Relaxed structures from a DFT study of P on Ge's site in GeO2 (P3121)

They can include metastable forms and reference structures, such as a clean host or a free molecule. Learned potentials proposed many of the starting structures, and made any amorphous part.

A periodic cell (Ge23O48P, charge +1), relaxed in r2SCAN:
72
Lattice="-4.9875 -8.6387 0 -9.9751 0 0 0 0 -11.3487" pbc="T T T"
Ge -6.112 -2.015 -11.301
O -9.236 -4.658 -10.903
O -1.796 -0.306 -10.87
O -4.172 -4.795 -10.762
O -6.775 -0.468 -10.638
O -13.539 -7.504 -9.974
O -8.838 -7.291 -9.942
O -6.301 -3.095 -9.933
O -11.258 -2.885 -9.947
Ge -7.805 -8.637 -9.457
Ge -10.228 -4.234 -9.509
P -7.653 -0.001 -9.46
Ge -5.24 -4.402 -9.406
O -6.263 -5.755 -8.97
O -11.287 -5.54 -8.979
O -3.847 -1.347 -8.974
O -8.552 -1.134 -8.941
O -11.76 -8.167 -8.283
O -9.158 -3.841 -8.155
O -6.784 -8.331 -8.044
O -4.248 -3.979 -8.012
Ge -11.097 -6.622 -7.614
Ge -3.61 -2.398 -7.567
Ge -8.541 -2.324 -7.552
Ge -6.14 -6.776 -7.529
O -9.458 -6.967 -7.102
O -4.455 -6.98 -7.062
O -6.877 -2.557 -7.08
O -1.928 -2.631 -7.099
O -11.947 -6.062 -6.19
O -6.969 -6.028 -6.166
O -9.439 -1.595 -6.235
O -4.393 -1.702 -6.141
Ge -8.642 -6.271 -5.68
Ge -3.643 -6.266 -5.664
Ge -1.127 -1.899 -5.705
Ge -6.06 -1.931 -5.631
O -9.279 -4.689 -5.24
O -4.243 -4.689 -5.162
O -6.728 -0.361 -5.198
O -1.765 -0.339 -5.194
O -8.827 -7.317 -4.272
O -6.304 -3.011 -4.259
O -11.263 -2.946 -4.291
O -13.764 -7.302 -4.244
Ge -7.764 -8.637 -3.784
Ge -10.247 -4.297 -3.81
Ge -5.258 -4.341 -3.757
Ge -7.73 0 -3.783
O -6.271 -5.695 -3.276
O -11.288 -5.63 -3.31
O -8.773 -1.339 -3.322
O -3.838 -1.32 -3.295
O -11.716 -8.277 -2.369
O -6.753 -8.298 -2.372
O -9.234 -3.949 -2.403
O -4.293 -3.946 -2.326
Ge -11.047 -6.707 -1.935
Ge -6.114 -6.74 -1.861
Ge -8.632 -2.374 -1.901
Ge -3.655 -2.366 -1.887
O -9.381 -6.939 -1.424
O -6.96 -2.581 -1.375
O -1.982 -2.611 -1.401
O -4.451 -7.044 -1.33
O -11.865 -6.082 -0.487
O -6.917 -6.009 -0.467
O -9.445 -1.662 -0.503
O -4.474 -1.671 -0.466
Ge -13.529 -6.313 -0.014
Ge -8.599 -6.24 0
Ge -1.155 -1.862 -0.037

A periodic cell (Ge23O48P, charge -1), relaxed in r2SCAN:
72
Lattice="-4.9875 -8.6387 0 -9.9751 0 0 0 0 -11.3487" pbc="T T T"
Ge -13.465 -6.311 -11.316
Ge -8.581 -6.178 -11.286
Ge -1.193 -1.96 -11.339
Ge -6.129 -1.868 -11.286
O -4.211 -4.771 -10.87
O -9.111 -4.603 -10.774
O -1.756 -0.367 -10.807
O -6.737 -0.314 -10.683
O -11.525 -3.25 -10.221
O -6.254 -3.028 -9.968
O -13.512 -7.401 -9.917
O -8.799 -7.289 -9.921
Ge -5.223 -4.366 -9.492
Ge -7.772 -8.629 -9.432
Ge -10.129 -4.09 -9.372
P -7.718 -0.059 -9.371
O -11.227 -5.504 -9.052
O -9.408 -2.398 -9.056
O -6.236 -5.719 -9.002
O -3.83 -1.331 -8.965
O -11.691 -8.13 -8.27
O -4.25 -3.986 -8.065
O -6.778 -8.277 -8.011
Ge -11.034 -6.582 -7.698
O -9.219 -4.487 -7.721
Ge -3.639 -2.41 -7.581
Ge -6.109 -6.717 -7.549
Ge -8.723 -2.783 -7.478
O -6.988 -2.638 -7.135
O -1.968 -2.619 -7.077
O -9.494 -7.1 -6.987
O -4.449 -6.975 -7.034
O -11.9 -5.974 -6.258
O -6.946 -5.961 -6.193
O -9.43 -1.805 -6.157
O -4.488 -1.747 -6.184
Ge -8.645 -6.165 -5.753
Ge -13.54 -6.233 -5.698
Ge -6.173 -1.966 -5.724
Ge -1.141 -1.923 -5.674
O -4.219 -4.674 -5.191
O -6.773 -0.391 -5.219
O -1.741 -0.343 -5.186
O -9.15 -4.601 -5.106
O -13.692 -7.253 -4.259
O -8.738 -7.185 -4.288
O -11.335 -2.993 -4.281
O -6.335 -3.02 -4.309
Ge -12.701 -8.627 -3.781
Ge -7.746 -8.541 -3.801
Ge -10.236 -4.266 -3.76
Ge -5.24 -4.303 -3.796
O -11.23 -5.651 -3.328
O -8.791 -1.28 -3.266
O -3.868 -1.192 -3.325
O -6.213 -5.656 -3.249
O -11.645 -8.271 -2.404
O -6.727 -8.234 -2.39
O -4.264 -3.842 -2.401
O -9.283 -3.883 -2.325
Ge -11.008 -6.697 -1.923
Ge -3.659 -2.257 -1.929
Ge -6.058 -6.704 -1.832
Ge -8.651 -2.314 -1.833
O -1.966 -2.424 -1.522
O -9.347 -6.887 -1.382
O -6.966 -2.501 -1.359
O -4.394 -7.009 -1.328
O -11.846 -5.994 -0.548
O -9.492 -1.628 -0.46
O -4.475 -1.612 -0.493
O -6.893 -6.006 -0.446

A periodic cell (Ge53O108P, charge +1), relaxed in r2SCAN:
162
Lattice="7.4813 -4.3193 -11.3487 0 8.6387 -11.3487 7.4813 4.3193 11.3487" pbc="T T T"
O 8.021 2.721 -17.587
Ge 6.367 2.401 -17.037
O 5.74 3.963 -16.523
O 6.223 1.345 -15.63
O 3.674 5.649 -15.601
O 8.664 5.642 -15.617
Ge 7.244 0.001 -15.132
Ge 4.722 4.317 -15.122
Ge 9.718 4.317 -15.142
O 8.689 2.971 -14.663
O 11.154 7.311 -14.661
O 6.162 7.324 -14.619
O 8.252 0.348 -13.721
O 5.707 4.699 -13.704
O 10.723 4.685 -13.738
Ge 8.884 1.924 -13.253
Ge 11.337 6.262 -13.253
Ge 6.347 6.264 -13.222
O 5.557 1.678 -12.753
O 8.015 6.016 -12.732
O 3.017 6.059 -12.715
O 8.063 2.59 -11.838
O 5.51 6.964 -11.812
O 10.521 6.952 -11.848
Ge 6.389 2.353 -11.352
Ge 13.819 6.751 -11.369
Ge 3.87 6.633 -11.301
Ge 8.854 6.707 -11.339
O 10.717 3.985 -10.876
O 8.214 8.274 -10.86
O 13.194 8.316 -10.866
O 8.305 -0.483 -10.766
O 5.762 3.918 -10.839
O 3.212 8.187 -10.636
O 6.212 1.273 -9.963
O 11.192 1.382 -9.96
O 3.679 5.578 -9.918
O 8.664 5.648 -9.938
O 13.692 5.721 -9.939
Ge 9.711 4.317 -9.459
P 2.332 8.64 -9.457
Ge 7.209 8.64 -9.457
Ge 12.174 8.64 -9.457
Ge 7.237 -0.045 -9.424
Ge 4.757 4.263 -9.431
O 6.212 -1.399 -8.974
O 3.71 2.941 -8.953
O 8.679 2.975 -8.974
O 6.163 7.309 -8.962
O 11.15 7.292 -8.981
O 1.429 7.511 -8.946
O 3.215 9.092 -8.281
O 0.825 4.804 -8.15
O 10.729 4.672 -8.059
O 8.217 9.004 -8.055
O 8.242 0.349 -8.03
O 5.754 4.675 -8.036
O 13.196 8.963 -8.049
Ge 8.875 1.927 -7.565
Ge 6.39 6.247 -7.566
Ge 11.355 6.243 -7.571
Ge 1.437 6.322 -7.56
Ge 6.339 -2.431 -7.545
Ge 3.887 1.892 -7.541
O 8.024 -2.657 -7.081
O 5.566 1.668 -7.068
O 10.55 1.691 -7.079
O 8.064 6.015 -7.082
O 13.032 6.009 -7.081
O 3.099 6.084 -7.084
O 5.533 -1.713 -6.152
O 10.499 -1.74 -6.198
O 8.057 2.618 -6.161
O 13.039 2.642 -6.161
O 10.55 6.944 -6.164
O 5.586 6.956 -6.157
O 3.079 2.616 -6.148
Ge 3.856 -1.941 -5.661
Ge 8.827 -1.95 -5.677
Ge 1.402 2.397 -5.661
Ge 6.384 2.379 -5.672
Ge 11.363 2.4 -5.679
Ge 3.922 6.724 -5.65
Ge 8.876 6.708 -5.672
O 3.24 -0.365 -5.178
O 8.214 -0.379 -5.184
O 0.769 3.972 -5.195
O 5.752 3.951 -5.19
O 10.726 3.964 -5.189
O 3.243 8.286 -5.207
O 8.245 8.279 -5.188
O 6.183 1.333 -4.262
O 11.175 1.347 -4.272
O 3.704 5.647 -4.274
O 8.676 5.655 -4.269
O 6.162 9.955 -4.295
O 1.209 1.351 -4.25
Ge 2.237 0.004 -3.773
Ge 7.222 0.001 -3.77
Ge 12.203 0.003 -3.793
Ge 4.755 4.32 -3.783
Ge 9.716 4.32 -3.783
Ge 7.221 8.639 -3.796
O 3.703 2.993 -3.291
O 8.676 2.986 -3.295
O 13.704 2.977 -3.284
O 6.182 7.308 -3.303
O 11.175 7.294 -3.292
O 8.663 11.638 -3.296
O 3.245 0.354 -2.36
O 8.247 0.361 -2.379
O 13.223 0.357 -2.392
O 5.754 4.689 -2.377
O 10.728 4.675 -2.378
O 8.215 9.019 -2.383
Ge 3.923 1.916 -1.915
Ge 8.876 1.931 -1.893
Ge 13.849 1.919 -1.877
Ge 11.362 6.24 -1.886
Ge 6.384 6.261 -1.894
Ge 8.827 10.589 -1.888
O 5.586 1.683 -1.407
O 10.549 1.694 -1.4
O 3.078 6.023 -1.417
O 8.056 6.021 -1.404
O 5.532 10.352 -1.413
O 0.54 1.599 -1.326
O 3.099 2.555 -0.481
O 8.064 2.624 -0.483
O 13.032 2.63 -0.484
O 10.55 6.948 -0.486
O 5.566 6.971 -0.497
O 8.023 11.295 -0.484
Ge 1.437 2.318 -0.006
Ge 6.39 2.394 0.001
Ge 11.355 2.397 0.006
Ge 3.887 6.748 -0.024
Ge 8.874 6.713 -0.001
O 5.751 3.966 0.468
O 10.726 3.967 0.492
O 8.239 8.291 0.463
O 1.43 1.131 1.382
O 6.164 1.333 1.398
O 11.15 1.349 1.417
O 8.679 5.666 1.409
Ge 9.711 4.324 1.893
Ge 4.757 4.378 1.865
Ge 7.237 8.685 1.858
O 8.663 2.993 2.374
O 3.678 3.064 2.354
O 6.211 7.368 2.399
O 5.764 4.722 3.272
O 10.719 4.655 3.309
Ge 3.871 2.007 3.735
Ge 8.855 1.933 3.774
Ge 6.39 6.287 3.786
O 5.511 1.675 4.247
O 10.521 1.687 4.283
O 8.063 6.049 4.273
O 8.015 2.623 5.168
Ge 6.346 2.376 5.656
O 5.704 3.941 6.136

A periodic cell (Ge23O48P, charge +1), relaxed in HSE06:
72
Lattice="-4.9875 -8.6387 0 -9.9751 0 0 0 0 -11.3487" pbc="T T T"
Ge -6.122 -2.027 -11.302
O -9.237 -4.712 -10.87
O -1.789 -0.363 -10.842
O -4.169 -4.852 -10.731
O -6.763 -0.505 -10.608
O -13.521 -7.526 -10.005
O -8.791 -7.32 -9.97
O -6.253 -3.118 -9.97
O -11.219 -2.922 -9.976
P -12.627 -8.637 -9.458
Ge -7.775 -8.637 -9.458
Ge -10.202 -4.239 -9.507
Ge -5.214 -4.398 -9.409
O -6.227 -5.718 -8.941
O -11.239 -5.518 -8.943
O -3.8 -1.319 -8.946
O -8.531 -1.111 -8.911
O -11.747 -8.133 -8.308
O -9.155 -3.785 -8.187
O -6.779 -8.273 -8.072
O -4.25 -3.925 -8.045
Ge -11.109 -6.611 -7.614
Ge -3.623 -2.376 -7.566
Ge -8.556 -2.302 -7.552
Ge -6.15 -6.748 -7.536
O -9.503 -6.946 -7.074
O -1.974 -2.602 -7.069
O -6.928 -2.54 -7.05
O -4.503 -6.957 -7.028
O -9.483 -1.622 -6.265
O -11.991 -6.092 -6.227
O -7.014 -6.054 -6.199
O -4.442 -1.725 -6.171
Ge -8.653 -6.293 -5.682
Ge -3.651 -6.288 -5.663
Ge -1.137 -1.919 -5.704
Ge -6.075 -1.952 -5.637
O -9.275 -4.742 -5.206
O -6.722 -0.411 -5.163
O -1.766 -0.393 -5.165
O -4.237 -4.743 -5.134
O -13.72 -7.331 -4.277
O -8.784 -7.343 -4.304
O -11.214 -2.975 -4.324
O -6.258 -3.038 -4.293
Ge -7.743 -8.638 -3.784
Ge -10.22 -4.299 -3.807
Ge -5.232 -4.339 -3.761
Ge -7.706 0 -3.783
O -11.243 -5.604 -3.276
O -8.729 -1.311 -3.289
O -3.794 -1.295 -3.264
O -6.223 -5.665 -3.245
O -11.711 -8.227 -2.402
O -6.755 -8.245 -2.402
O -9.228 -3.896 -2.432
O -4.29 -3.894 -2.361
Ge -11.064 -6.687 -1.929
Ge -6.125 -6.72 -1.863
Ge -8.639 -2.352 -1.902
Ge -3.666 -2.344 -1.885
O -9.431 -6.915 -1.394
O -2.027 -2.584 -1.367
O -4.496 -7.017 -1.3
O -7.005 -2.551 -1.338
O -11.916 -6.098 -0.516
O -6.963 -6.037 -0.498
O -9.49 -1.684 -0.537
O -4.517 -1.692 -0.493
Ge -13.545 -6.335 -0.014
Ge -8.612 -6.262 0
Ge -1.163 -1.889 -0.03

A periodic cell (Ge23O48P, charge -1), relaxed in HSE06:
72
Lattice="-4.9875 -8.6387 0 -9.9751 0 0 0 0 -11.3487" pbc="T T T"
Ge -13.491 -6.317 -11.324
Ge -8.584 -6.196 -11.283
Ge -1.195 -1.991 -11.335
Ge -6.139 -1.879 -11.287
O -4.214 -4.807 -10.837
O -1.747 -0.431 -10.774
O -9.093 -4.651 -10.739
O -6.714 -0.345 -10.667
O -11.476 -3.28 -10.247
O -13.483 -7.403 -9.954
O -8.746 -7.319 -9.954
O -6.21 -3.039 -9.998
Ge -5.201 -4.351 -9.488
Ge -7.742 -8.634 -9.436
Ge -10.103 -4.092 -9.376
P -7.698 -0.05 -9.372
O -9.399 -2.417 -9.058
O -6.199 -5.674 -8.971
O -11.195 -5.481 -9.02
O -3.788 -1.3 -8.931
O -11.663 -8.08 -8.302
O -4.247 -3.927 -8.095
O -6.771 -8.221 -8.046
Ge -11.05 -6.553 -7.69
O -9.216 -4.437 -7.732
Ge -6.125 -6.687 -7.557
Ge -3.653 -2.381 -7.575
Ge -8.731 -2.762 -7.488
O -7.028 -2.612 -7.113
O -9.54 -7.046 -6.963
O -4.5 -6.943 -7.006
O -2.018 -2.592 -7.037
O -11.96 -5.991 -6.291
O -6.99 -5.985 -6.226
O -9.47 -1.84 -6.176
O -4.54 -1.764 -6.213
Ge -13.561 -6.247 -5.698
Ge -8.648 -6.197 -5.737
Ge -6.192 -1.988 -5.725
Ge -1.147 -1.956 -5.667
O -4.222 -4.719 -5.155
O -6.769 -0.442 -5.187
O -9.156 -4.668 -5.084
O -1.733 -0.405 -5.148
O -13.651 -7.28 -4.294
O -8.692 -7.235 -4.318
O -6.302 -3.053 -4.344
O -11.29 -3.029 -4.301
Ge -12.674 -8.621 -3.784
Ge -7.718 -8.562 -3.796
Ge -10.207 -4.275 -3.761
Ge -5.223 -4.3 -3.792
O -11.183 -5.63 -3.295
O -3.827 -1.178 -3.288
O -6.177 -5.625 -3.215
O -8.746 -1.245 -3.239
O -11.637 -8.222 -2.436
O -6.716 -8.195 -2.419
O -9.262 -3.833 -2.368
O -4.267 -3.798 -2.43
Ge -11.024 -6.679 -1.915
Ge -3.67 -2.247 -1.92
Ge -6.072 -6.691 -1.838
Ge -8.657 -2.291 -1.842
O -2.013 -2.416 -1.48
O -4.443 -6.987 -1.3
O -9.398 -6.856 -1.344
O -7.01 -2.477 -1.322
O -11.909 -6.009 -0.586
O -6.931 -6.035 -0.478
O -9.537 -1.65 -0.505
O -4.519 -1.631 -0.522

A periodic cell (Ge23O48P, net moment 1 μB), relaxed in HSE06:
72
Lattice="-4.9875 -8.6387 0 -9.9751 0 0 0 0 -11.3487" pbc="T T T"
Ge -13.514 -6.403 -11.31
Ge -8.595 -6.267 -11.327
Ge -1.129 -1.938 -11.343
O -6.961 -0.624 -10.886
O -9.254 -4.744 -10.831
O -1.722 -0.395 -10.808
O -4.119 -4.902 -10.694
O -13.525 -7.613 -9.993
O -8.73 -7.339 -9.966
O -6.227 -3.157 -10.039
O -11.218 -2.988 -9.967
P -7.629 -0.16 -9.565
Ge -7.704 -8.629 -9.428
Ge -5.19 -4.406 -9.413
Ge -10.257 -4.349 -9.449
O -3.741 -1.31 -8.95
O -8.61 -1.245 -9.039
O -6.199 -5.714 -8.906
O -11.29 -5.607 -8.9
O -11.576 -8.479 -8.545
O -9.196 -3.846 -8.15
O -6.702 -8.255 -8.046
O -4.275 -3.887 -8.037
Ge -8.596 -2.331 -7.608
Ge -3.642 -2.345 -7.555
Ge -11.273 -6.699 -7.467
Ge -6.085 -6.725 -7.483
O -9.532 -6.872 -7.069
O -6.976 -2.571 -7.058
O -4.434 -6.871 -6.963
O -2.001 -2.574 -7.048
O -9.496 -1.611 -6.311
O -6.99 -6.053 -6.165
O -4.497 -1.685 -6.187
O -11.946 -5.713 -6.046
Ge -8.659 -6.269 -5.708
Ge -6.137 -1.919 -5.672
Ge -1.131 -1.905 -5.703
Ge -3.589 -6.138 -5.603
O -9.199 -4.707 -5.158
O -6.78 -0.372 -5.207
O -1.736 -0.373 -5.153
O -4.34 -4.648 -5.113
O -8.775 -7.32 -4.309
O -11.207 -2.961 -4.323
O -6.317 -2.954 -4.278
O -13.706 -7.244 -4.247
Ge -12.71 -8.589 -3.8
Ge -7.723 -8.595 -3.787
Ge -10.235 -4.311 -3.824
Ge -5.305 -4.261 -3.732
O -8.747 -1.259 -3.288
O -3.753 -1.27 -3.267
O -11.253 -5.592 -3.236
O -6.26 -5.604 -3.193
O -11.663 -8.237 -2.446
O -6.734 -8.206 -2.404
O -9.265 -3.888 -2.439
O -4.308 -3.849 -2.359
Ge -11.039 -6.703 -1.919
Ge -8.644 -2.355 -1.939
Ge -3.634 -2.32 -1.891
Ge -6.105 -6.689 -1.843
O -9.404 -6.922 -1.384
O -7.005 -2.671 -1.432
O -4.478 -7.003 -1.289
O -2.014 -2.588 -1.348
O -9.48 -1.705 -0.559
O -11.895 -6.155 -0.496
O -6.943 -6.029 -0.467
O -4.531 -1.683 -0.526
Ge -6.138 -2.099 -0.054

A periodic cell (Ge23O48P, charge +1), relaxed in DD-RSH-CAM:
72
Lattice="-4.9875 -8.6387 0 -9.9751 0 0 0 0 -11.3487" pbc="T T T"
Ge -6.133 -2.035 -11.298
O -9.234 -4.762 -10.834
O -1.786 -0.415 -10.811
O -4.165 -4.913 -10.692
O -6.753 -0.548 -10.57
O -13.487 -7.558 -10.04
O -8.748 -7.348 -10.001
O -6.204 -3.142 -10.005
O -11.183 -2.956 -10.012
P -12.607 -8.637 -9.458
Ge -7.752 -8.638 -9.458
Ge -10.18 -4.239 -9.506
Ge -5.192 -4.397 -9.41
O -6.191 -5.684 -8.905
O -11.191 -5.493 -8.908
O -3.758 -1.291 -8.915
O -8.498 -1.077 -8.875
O -11.736 -8.091 -8.346
O -9.151 -3.723 -8.225
O -6.775 -8.222 -8.103
O -4.247 -3.875 -8.081
Ge -11.12 -6.604 -7.617
Ge -3.634 -2.357 -7.567
Ge -8.566 -2.276 -7.558
Ge -6.161 -6.727 -7.538
O -9.549 -6.928 -7.044
O -4.55 -6.936 -6.991
O -2.017 -2.576 -7.037
O -6.975 -2.519 -7.019
O -12.037 -6.12 -6.27
O -9.527 -1.642 -6.303
O -7.061 -6.079 -6.233
O -4.488 -1.747 -6.204
Ge -8.667 -6.314 -5.684
Ge -3.659 -6.307 -5.664
Ge -1.144 -1.933 -5.705
Ge -6.088 -1.969 -5.641
O -9.273 -4.794 -5.171
O -4.232 -4.794 -5.102
O -6.717 -0.461 -5.127
O -1.764 -0.443 -5.133
O -11.166 -3.002 -4.362
O -13.679 -7.359 -4.313
O -8.744 -7.371 -4.337
O -6.214 -3.065 -4.329
Ge -10.198 -4.3 -3.805
Ge -5.21 -4.338 -3.762
Ge -7.686 0 -3.783
Ge -2.737 0.001 -3.784
O -8.689 -1.282 -3.253
O -11.2 -5.576 -3.241
O -6.177 -5.638 -3.207
O -3.756 -1.267 -3.231
O -9.223 -3.845 -2.463
O -11.706 -8.178 -2.438
O -6.753 -8.195 -2.434
O -4.288 -3.842 -2.396
Ge -11.076 -6.669 -1.926
Ge -6.132 -6.705 -1.861
Ge -8.647 -2.333 -1.901
Ge -3.68 -2.323 -1.883
O -9.477 -6.893 -1.361
O -4.54 -6.997 -1.263
O -2.074 -2.559 -1.333
O -7.051 -2.523 -1.295
O -9.538 -1.704 -0.574
O -11.963 -6.119 -0.549
O -7.006 -6.063 -0.529
O -4.562 -1.709 -0.523
Ge -13.555 -6.362 -0.009
Ge -8.622 -6.281 0
Ge -1.174 -1.91 -0.028

A periodic cell (Ge23O48P, charge -1), relaxed in DD-RSH-CAM:
72
Lattice="-4.9875 -8.6387 0 -9.9751 0 0 0 0 -11.3487" pbc="T T T"
Ge -13.501 -6.332 -11.321
Ge -8.587 -6.208 -11.274
Ge -1.2 -2.016 -11.333
Ge -6.148 -1.887 -11.282
O -4.212 -4.856 -10.797
O -9.08 -4.697 -10.688
O -1.747 -0.494 -10.735
O -6.703 -0.382 -10.635
O -11.416 -3.31 -10.271
O -13.431 -7.422 -9.985
O -8.698 -7.349 -9.989
O -6.163 -3.055 -10.029
Ge -5.184 -4.347 -9.485
Ge -10.077 -4.09 -9.366
P -7.664 -0.036 -9.372
Ge -2.736 -0.001 -9.434
O -9.381 -2.429 -9.061
O -11.159 -5.452 -8.993
O -6.167 -5.639 -8.938
O -3.75 -1.275 -8.893
O -11.636 -8.031 -8.349
O -6.77 -8.172 -8.079
O -4.246 -3.879 -8.125
Ge -11.059 -6.531 -7.693
O -9.226 -4.413 -7.733
Ge -6.142 -6.666 -7.561
Ge -3.667 -2.365 -7.571
Ge -8.749 -2.763 -7.499
O -7.08 -2.597 -7.087
O -4.553 -6.913 -6.974
O -2.068 -2.569 -6.998
O -9.582 -7.004 -6.943
O -12.014 -6.017 -6.338
O -7.037 -6.003 -6.26
O -9.514 -1.874 -6.213
O -4.592 -1.789 -6.247
Ge -13.576 -6.261 -5.702
Ge -8.659 -6.213 -5.739
Ge -6.21 -2.012 -5.729
Ge -1.157 -1.978 -5.666
O -6.77 -0.5 -5.153
O -4.221 -4.768 -5.12
O -9.167 -4.718 -5.065
O -1.73 -0.459 -5.113
O -8.649 -7.264 -4.36
O -6.27 -3.088 -4.383
O -13.605 -7.304 -4.332
O -11.245 -3.052 -4.326
Ge -12.651 -8.618 -3.785
Ge -7.698 -8.564 -3.799
Ge -10.182 -4.274 -3.762
Ge -5.207 -4.298 -3.791
O -11.133 -5.604 -3.26
O -3.785 -1.149 -3.253
O -6.133 -5.597 -3.175
O -8.702 -1.21 -3.204
O -11.627 -8.171 -2.473
O -6.713 -8.144 -2.453
O -4.271 -3.74 -2.467
O -9.242 -3.782 -2.412
Ge -11.031 -6.66 -1.911
Ge -3.681 -2.227 -1.915
Ge -6.08 -6.676 -1.835
Ge -8.663 -2.27 -1.846
O -2.059 -2.403 -1.438
O -4.486 -6.966 -1.26
O -9.441 -6.822 -1.303
O -7.054 -2.446 -1.282
O -11.96 -6.03 -0.625
O -4.565 -1.646 -0.555
O -6.97 -6.06 -0.506
O -9.582 -1.675 -0.545

A periodic cell (Ge23O48P, net moment 1 μB), relaxed in DD-RSH-CAM:
72
Lattice="-4.9875 -8.6387 0 -9.9751 0 0 0 0 -11.3487" pbc="T T T"
Ge -13.527 -6.425 -11.313
Ge -8.605 -6.29 -11.324
Ge -1.134 -1.961 -11.339
O -6.957 -0.675 -10.867
O -9.259 -4.804 -10.789
O -1.71 -0.45 -10.766
O -4.121 -4.966 -10.651
O -6.178 -3.187 -10.083
O -13.49 -7.643 -10.041
O -8.681 -7.371 -9.996
O -11.182 -3.029 -10.002
P -7.599 -0.156 -9.579
Ge -7.681 -8.635 -9.425
Ge -10.239 -4.354 -9.439
Ge -5.173 -4.408 -9.413
O -8.56 -1.212 -9.011
O -6.172 -5.678 -8.867
O -11.249 -5.586 -8.854
O -3.699 -1.288 -8.916
O -11.545 -8.429 -8.605
O -9.194 -3.786 -8.187
O -6.699 -8.207 -8.074
O -4.275 -3.841 -8.075
Ge -8.602 -2.302 -7.616
Ge -3.652 -2.332 -7.554
Ge -11.294 -6.68 -7.46
Ge -6.103 -6.704 -7.483
O -9.592 -6.858 -7.03
O -7.02 -2.538 -7.028
O -2.044 -2.549 -7.016
O -4.487 -6.841 -6.924
O -9.538 -1.628 -6.352
O -7.048 -6.081 -6.201
O -4.541 -1.714 -6.218
O -11.983 -5.714 -6.07
Ge -8.682 -6.291 -5.706
Ge -6.147 -1.937 -5.67
Ge -1.136 -1.918 -5.709
Ge -3.597 -6.149 -5.604
O -6.775 -0.423 -5.166
O -9.204 -4.761 -5.125
O -4.339 -4.695 -5.079
O -1.734 -0.421 -5.124
O -11.158 -2.983 -4.363
O -8.739 -7.351 -4.342
O -13.655 -7.264 -4.282
O -6.279 -2.982 -4.308
Ge -12.688 -8.588 -3.796
Ge -7.704 -8.597 -3.79
Ge -10.217 -4.309 -3.823
Ge -5.286 -4.259 -3.73
O -11.211 -5.565 -3.208
O -6.216 -5.574 -3.154
O -8.704 -1.23 -3.246
O -3.71 -1.244 -3.234
O -11.659 -8.186 -2.476
O -9.263 -3.838 -2.473
O -6.735 -8.156 -2.438
O -4.305 -3.795 -2.393
Ge -11.051 -6.683 -1.918
Ge -8.65 -2.34 -1.937
Ge -3.642 -2.3 -1.889
Ge -6.116 -6.674 -1.841
O -9.45 -6.899 -1.351
O -7.043 -2.655 -1.405
O -4.525 -6.981 -1.257
O -2.057 -2.561 -1.311
O -9.518 -1.731 -0.586
O -4.571 -1.7 -0.561
O -11.945 -6.173 -0.534
O -6.987 -6.055 -0.497
Ge -6.146 -2.117 -0.06
